Relaxed structures: CuAlO2

In CuAlO2, every Al atom was replaced by Sc or Ga. Each began in the structure of CuAlO2, and the atoms and the lattice relaxed within its symmetry.

CuGaO2 (P63/mmc), held on the lattice of CuAlO2, relaxed in PBEsol (VASP):
{"group": "P6_3/mmc", "cell": {"a": 2.851, "c": 11.285}, "sites": [["Cu", "2c", "1/3", "2/3", 0.25], ["Ga", "2a", 0, 0, 0], ["O", "4f", "1/3", "2/3", 0.0903]]}
